Magnetic moments of PbMn3Cr4O12 (Im-3)

The starting structure is that of Mn7PbO12 (Im-3), with the Mn on one of its sites replaced by Cr.

VASP relaxed the atoms and the lattice in PBE+U, with PBE PAW potentials (O, Cr_pv, Mn_pv, Pb_d), a 520 eV cutoff, Gaussian smearing of 0.05 eV, U = 3.7 eV on Cr d, U = 3.9 eV on Mn d and 4×4×4 k-points along the computed cell's own vectors. r2SCAN was run once at that geometry, with no U, from the same starting spins. Its potential for Cr has the 3p shell in the core. The spins are collinear and spin–orbit coupling is left out, so no moment has an orbital part. An atom's moment is the part within a sphere round it, so the atoms' moments needn't add up to the cell's. In a test, such moments on V to Ni lay typically 0.2 to 0.4 μB from measured ordered moments. In a test, a search of spin orders like the one below ended with antiparallel spins for three in four known antiferromagnets, and with parallel ones for seven in eight ferromagnets.

Computing times, on virtual CPUs of a shared server
Method | k-points | Work | Runs | Total CPU time
PBE+U (VASP) | 4×4×4 | 1 cell of 20 atoms, relaxed | 5 | 73 min
r2SCAN (VASP) | 4×4×4 | 1 cell of 20 atoms, fixed geometry | 1 | 11 min
A total includes any relaxation, mostly from another method's geometry, and further runs for band edges, spin states, other properties or references, whose cells and meshes can differ.

In a metal, r2SCAN tends to overstate moments. The PBE+U formation energy is against the pure elements, each relaxed by the same method but with no U on Cr or Mn. It includes the fitted corrections of Wang et al. (2021) that the Materials Project uses: −0.687 eV for each O, −1.999 eV for each Cr and −1.668 eV for each Mn. In a test on known compounds, such values lay typically 0.05 eV per atom from measured enthalpies, and over 0.18 in one case of ten. It doesn't show whether the crystal is stable against other compounds.

The crystal is cubic (Im-3). Its 20-atom cell in fractional coordinates:
a, b, c = 6.51, 6.51, 6.51 Å; α, β, γ = 109.47°, 109.47°, 109.47°
O 0.1783 0.8663 0.688
O 0.8217 0.1337 0.312
O 0.8217 0.5097 0.688
O 0.1783 0.4903 0.312
O 0.8663 0.688 0.1783
O 0.1337 0.312 0.8217
O 0.5097 0.688 0.8217
O 0.4903 0.312 0.1783
O 0.688 0.1783 0.8663
O 0.312 0.8217 0.1337
O 0.688 0.8217 0.5097
O 0.312 0.1783 0.4903
Cr 0 0 0.5
Cr 0.5 0 0
Cr 0 0.5 0
Cr 0.5 0.5 0.5
Mn 0.5 0 0.5
Mn 0 0.5 0.5
Mn 0.5 0.5 0
Pb 0 0 0

Spin moments in μB, in the same order of atoms:
PBE+U: −0.08 −0.08 −0.08 −0.08 −0.08 −0.08 −0.08 −0.08 −0.08 −0.08 −0.08 −0.08 2.88 2.88 2.88 2.88 3.95 3.95 3.95 −0.09
r2SCAN: −0.02 −0.02 −0.02 −0.02 −0.02 −0.02 −0.02 −0.02 −0.02 −0.02 −0.02 −0.02 2.77 2.77 2.77 2.77 3.83 3.83 3.83 −0.03

Net spin moment of the 20-atom cell: PBE+U gives 23.00 μB, r2SCAN gives 22.98 μB
Formation energy: PBE+U gives −2.096 eV/atom
Volume: PBE+U gives 10.62 Å³ per atom

In PBE+U the state given has parallel spins, and no gap or one of under 0.1 eV. Its spins started with sizes of 4 μB on Cr and 5 μB on Mn. The crystal was first relaxed from a start with parallel spins, and two other patterns of signs were then tried at that geometry. The first state is the one given. The nearest other had antiparallel spins that don't cancel, with a net moment of 3.77 μB for this cell, and lay 39 meV per atom of Cr or Mn above it. An order that wasn't tried may lie lower. The relaxation kept the symmetry of the atoms and their starting spins. Any distortions of under 0.02 Å were then averaged out.